Relaxed structures: CdZn3S2Se2

Biaxial strain was applied to CdZn3S2Se2 in the (0001) plane. Positive strain is tensile. Indices refer to the conventional cell of the ordered crystal (P3m1). The atoms and the rest of the lattice relaxed, so that the only stress is the imposed one.

CdZn3S2Se2 (P3m1), relaxed in WC (GPAW):
{"group": "P3m1", "cell": {"a": 3.941, "c": 13.1}, "sites": [["Cd", "1a", 0, 0, 0.5153], ["S", "1a", 0, 0, 0.7061], ["S", "1c", "2/3", "1/3", 0.9375], ["Se", "1a", 0, 0, 0.1761], ["Se", "1b", "1/3", "2/3", 0.4252], ["Zn", "1a", 0, 0, 0.99], ["Zn", "1b", "1/3", "2/3", 0.2401], ["Zn", "1c", "2/3", "1/3", 0.7597]]}

CdZn3S2Se2 (P3m1), -1.2% biaxial strain in the (0001) plane, relaxed in PBE (VASP):
{"group": "P3m1", "cell": {"a": 3.969, "c": 13.428}, "sites": [["Cd", "1a", 0, 0, 0.5158], ["S", "1a", 0, 0, 0.7055], ["S", "1c", "2/3", "1/3", 0.9367], ["Se", "1a", 0, 0, 0.1753], ["Se", "1b", "1/3", "2/3", 0.4244], ["Zn", "1a", 0, 0, 0.9907], ["Zn", "1b", "1/3", "2/3", 0.2407], ["Zn", "1c", "2/3", "1/3", 0.7607]]}

CdZn3S2Se2 (P3m1), -1.2% biaxial strain in the (0001) plane, relaxed in WC (GPAW):
{"group": "P3m1", "cell": {"a": 3.894, "c": 13.206}, "sites": [["Cd", "1a", 0, 0, 0.5166], ["S", "1a", 0, 0, 0.7054], ["S", "1c", "2/3", "1/3", 0.9366], ["Se", "1a", 0, 0, 0.1751], ["Se", "1b", "1/3", "2/3", 0.4242], ["Zn", "1a", 0, 0, 0.9907], ["Zn", "1b", "1/3", "2/3", 0.241], ["Zn", "1c", "2/3", "1/3", 0.7605]]}

CdZn3S2Se2 (P3m1), -2.4% biaxial strain in the (0001) plane, relaxed in PBE (VASP):
{"group": "P3m1", "cell": {"a": 3.921, "c": 13.53}, "sites": [["Cd", "1a", 0, 0, 0.5171], ["S", "1a", 0, 0, 0.7049], ["S", "1c", "2/3", "1/3", 0.9358], ["Se", "1a", 0, 0, 0.1743], ["Se", "1b", "1/3", "2/3", 0.4235], ["Zn", "1a", 0, 0, 0.9913], ["Zn", "1b", "1/3", "2/3", 0.2416], ["Zn", "1c", "2/3", "1/3", 0.7614]]}

CdZn3S2Se2 (P3m1), -2.4% biaxial strain in the (0001) plane, relaxed in WC (GPAW):
{"group": "P3m1", "cell": {"a": 3.847, "c": 13.315}, "sites": [["Cd", "1a", 0, 0, 0.5178], ["S", "1a", 0, 0, 0.7046], ["S", "1c", "2/3", "1/3", 0.9357], ["Se", "1a", 0, 0, 0.174], ["Se", "1b", "1/3", "2/3", 0.4231], ["Zn", "1a", 0, 0, 0.9915], ["Zn", "1b", "1/3", "2/3", 0.2419], ["Zn", "1c", "2/3", "1/3", 0.7613]]}

CdZn3S2Se2 (P3m1), -3.6% biaxial strain in the (0001) plane, relaxed in PBE (VASP):
{"group": "P3m1", "cell": {"a": 3.872, "c": 13.635}, "sites": [["Cd", "1a", 0, 0, 0.5182], ["S", "1a", 0, 0, 0.7042], ["S", "1c", "2/3", "1/3", 0.935], ["Se", "1a", 0, 0, 0.1733], ["Se", "1b", "1/3", "2/3", 0.4224], ["Zn", "1a", 0, 0, 0.9922], ["Zn", "1b", "1/3", "2/3", 0.2425], ["Zn", "1c", "2/3", "1/3", 0.7622]]}

CdZn3S2Se2 (P3m1), -3.6% biaxial strain in the (0001) plane, relaxed in WC (GPAW):
{"group": "P3m1", "cell": {"a": 3.8, "c": 13.425}, "sites": [["Cd", "1a", 0, 0, 0.519], ["S", "1a", 0, 0, 0.7038], ["S", "1c", "2/3", "1/3", 0.9347], ["Se", "1a", 0, 0, 0.1729], ["Se", "1b", "1/3", "2/3", 0.4221], ["Zn", "1a", 0, 0, 0.9924], ["Zn", "1b", "1/3", "2/3", 0.2429], ["Zn", "1c", "2/3", "1/3", 0.7622]]}

CdZn3S2Se2 (P3m1), -3.6% biaxial strain in the (0001) plane, other dimensions held, relaxed in PBE (VASP):
{"group": "P3m1", "cell": {"a": 3.872, "c": 13.328}, "sites": [["Cd", "1a", 0, 0, 0.5179], ["S", "1a", 0, 0, 0.7054], ["S", "1c", "2/3", "1/3", 0.936], ["Se", "1a", 0, 0, 0.1739], ["Se", "1b", "1/3", "2/3", 0.4229], ["Zn", "1a", 0, 0, 0.9911], ["Zn", "1b", "1/3", "2/3", 0.2413], ["Zn", "1c", "2/3", "1/3", 0.7614]]}

CdZn3S2Se2 (P3m1), -3.6% biaxial strain in the (0001) plane, other dimensions held, relaxed in WC (GPAW):
{"group": "P3m1", "cell": {"a": 3.8, "c": 13.101}, "sites": [["Cd", "1a", 0, 0, 0.5186], ["S", "1a", 0, 0, 0.7053], ["S", "1c", "2/3", "1/3", 0.936], ["Se", "1a", 0, 0, 0.1736], ["Se", "1b", "1/3", "2/3", 0.4226], ["Zn", "1a", 0, 0, 0.9911], ["Zn", "1b", "1/3", "2/3", 0.2415], ["Zn", "1c", "2/3", "1/3", 0.7613]]}
